Relaxed structures: NiO

One point defect at a time was put into NiO: Ni vacancy; O interstitial; Li interstitial. The perfect cell has 28 atoms. Its lattice was held, and the atoms relaxed.

A neutral O interstitial in NiO (R-3m), 28-atom cell, spin-polarized, relaxed in PBEsol (VASP):
{"group": "P-1", "cell": {"a": 6.502, "b": 6.502, "c": 6.502, "alpha": 72.97, "beta": 72.97, "gamma": 72.97}, "sites": [["Ni", "2i", 0.0418, 0.8205, 0.3876], ["Ni", "2i", 0.109, 0.4624, 0.1824], ["Ni", "2i", 0.1499, 0.1229, 0.9696], ["Ni", "2i", 0.2575, 0.7539, 0.7474], ["Ni", "2i", 0.3181, 0.3969, 0.5493], ["Ni", "2i", 0.3799, 0.0444, 0.3459], ["Ni", "2i", 0.4714, 0.6548, 0.1088], ["O", "1g", 0, 0.5, 0.5], ["O", "2i", 0.0517, 0.147, 0.2993], ["O", "2i", 0.1547, 0.786, 0.0714], ["O", "2i", 0.202, 0.4479, 0.8562], ["O", "2i", 0.2826, 0.0732, 0.6562], ["O", "2i", 0.3601, 0.7192, 0.4243], ["O", "2i", 0.418, 0.3629, 0.241], ["O", "2i", 0.4187, 0.0925, 0.0396]]}

A neutral Li interstitial in NiO (R-3m), 28-atom cell, spin-polarized, relaxed in PBEsol (VASP):
{"group": "R3", "cell": {"a": 7.733, "c": 14.182}, "sites": [["Li", "3a", 0, 0, 0.5582], ["Ni", "3a", 0, 0, 0.4138], ["Ni", "3a", 0, 0, 0.9282], ["Ni", "9b", 0.0448, 0.2366, 0.0982], ["Ni", "9b", 0.0552, 0.4511, 0.2666], ["Ni", "9b", 0.1372, 0.7084, 0.9282], ["Ni", "9b", 0.1461, 0.72, 0.4262], ["O", "3a", 0, 0, 0.181], ["O", "3a", 0, 0, 0.6823], ["O", "9b", 0.0425, 0.2374, 0.344], ["O", "9b", 0.059, 0.2379, 0.8414], ["O", "9b", 0.1399, 0.7036, 0.682], ["O", "9b", 0.1424, 0.7099, 0.1768]]}
